Cubic Zr3TiPd4Sn4 from first principles

This crystal was derived from HfPdSn (F-43m) by replacing Hf by Ti, then replacing 75% of the Ti by Zr in an ordered pattern.

VASP relaxed the cell in r2SCAN, with PBE PAW potentials (Ti_sv, Zr_sv, Pd, Sn_d), a 450 eV cutoff, Gaussian smearing of 0.02 eV. That geometry also served for the hybrid r2SCANh (VASP). A copy was also relaxed with PBEsol (VASP) and the machine-learned potential MACE-MPA-0.

Computing times, on virtual CPUs of a shared server
Method | k-points | One run
r2SCAN (VASP) | 4×4×4 | not given
r2SCAN (GPAW) | 4×4×4 | 16 min on 8 CPUs
PBEsol (VASP) | 4×4×4 | not given
r2SCANh (VASP) | 2×2×2 | not given
MACE-MPA-0 | n/a | under 1 s on 1 CPU
One run is the wall time to compute the 12-atom cell from scratch, at fixed geometry with those k-points, plus any analysis of its bands, orbitals and charges, which differs between methods.

Property | r2SCAN | r2SCANh | PBEsol | MACE-MPA-0
Band gap (eV) | 0.57 | 0.95 | 0.50 | n/a
Formation energy (eV/atom) | −0.806 | n/a | −0.780 | −0.709
Volume per atom (Å³) | 21.02 | n/a | 20.53 | 21.28
Bulk modulus (GPa) | n/a | n/a | 132 | 112
Harmonic-mean electron mass (m_e) | 0.644 | n/a | 0.588 | n/a
Harmonic-mean hole mass (m_e) | 0.62 | n/a | 0.67 | n/a
Shear modulus (GPa) | n/a | n/a | 59 | 45
Debye temperature from elasticity (K) | n/a | n/a | 326 | 285

In r2SCAN the gap is direct in this ordered cell; the valence edge is mainly Zr d and Ti d; the conduction edge is mainly Pd d and Zr d.

At 0 K, PBEsol finds no imaginary vibration at the zone centre. Its r2SCAN energy of mixing from TiPdSn and ZrPdSn in the F-43m structure is +9 meV/atom.

The crystal is cubic (P-43m). Its primitive cell in POSCAR format:
Zr3TiPd4Sn4
1.0
0 -6.3186 0
-6.3186 0 0
0 0 -6.3186
Pd Sn Zr Ti
4 4 3 1
Direct
0.746 0.746 0.754
0.746 0.254 0.246
0.254 0.746 0.246
0.254 0.254 0.754
0.5 0.5 0.5
0.5 0 0
0 0.5 0
0 0 0.5
0 0 0
0 0.5 0.5
0.5 0 0.5
0.5 0.5 0